Relaxed structures: BaTiO3

The crystal structure of BaTiO3 was changed from Pm-3m to P4mm or Pmmm. The composition was held, and the atoms and the lattice relaxed within each structure's symmetry.

BaTiO3 (Pm-3m), started as Pm-3m, unstable to distortion according to a learned potential, relaxed in r2SCAN+rVV10 (VASP):
{"group": "Pm-3m", "cell": {"a": 3.986}, "sites": [["Ba", "1a", 0, 0, 0], ["O", "3c", 0, 0.5, 0.5], ["Ti", "1b", 0.5, 0.5, 0.5]]}
